Relaxed structures: Ti4CN3

In Ti4CN3, every Ti atom was replaced by Zr or Hf. Each began in the structure of Ti4CN3, and the atoms and the lattice relaxed within its symmetry.

Ti4CN3 (Cmmm), relaxed in r2SCAN (VASP):
{"group": "Cmmm", "cell": {"a": 6.033, "b": 8.526, "c": 3.01}, "sites": [["C", "2a", 0, 0, 0], ["N", "2b", 0, 0.5, 0], ["N", "4f", 0.25, 0.25, 0.5], ["Ti", "4h", 0.2476, 0, 0.5], ["Ti", "4i", 0, 0.2473, 0]]}

Ti4CN3 (Cmmm), relaxed in LDA (SIESTA):
{"group": "Cmmm", "cell": {"a": 5.95, "b": 8.41, "c": 2.97}, "sites": [["C", "2a", 0, 0, 0], ["N", "2b", 0, 0.5, 0], ["N", "4f", 0.25, 0.25, 0.5], ["Ti", "4h", 0.2486, 0, 0.5], ["Ti", "4i", 0, 0.248, 0]]}

Zr4CN3 (Cmmm), relaxed in r2SCAN (VASP):
{"group": "Cmmm", "cell": {"a": 6.537, "b": 9.236, "c": 3.267}, "sites": [["C", "2a", 0, 0, 0], ["N", "2b", 0, 0.5, 0], ["N", "4f", 0.25, 0.25, 0.5], ["Zr", "4h", 0.2472, 0, 0.5], ["Zr", "4i", 0, 0.2477, 0]]}

Hf4CN3 (Cmmm), relaxed in r2SCAN (VASP):
{"group": "Cmmm", "cell": {"a": 6.426, "b": 9.082, "c": 3.214}, "sites": [["C", "2a", 0, 0, 0], ["Hf", "4h", 0.2461, 0, 0.5], ["Hf", "4i", 0, 0.2473, 0], ["N", "2b", 0, 0.5, 0], ["N", "4f", 0.25, 0.25, 0.5]]}

Hf4CN3 (Cmmm), relaxed in LDA (SIESTA):
{"group": "Cmmm", "cell": {"a": 6.354, "b": 8.982, "c": 3.178}, "sites": [["C", "2a", 0, 0, 0], ["Hf", "4h", 0.2473, 0, 0.5], ["Hf", "4i", 0, 0.2481, 0], ["N", "2b", 0, 0.5, 0], ["N", "4f", 0.25, 0.25, 0.5]]}

Hf4CN3 (Cmmm), held on the lattice of Ti4CN3, relaxed in r2SCAN (VASP):
{"group": "Cmmm", "cell": {"a": 6.034, "b": 8.525, "c": 3.01}, "sites": [["C", "2a", 0, 0, 0], ["Hf", "4h", 0.2486, 0, 0.5], ["Hf", "4i", 0, 0.2489, 0], ["N", "2b", 0, 0.5, 0], ["N", "4f", 0.25, 0.25, 0.5]]}
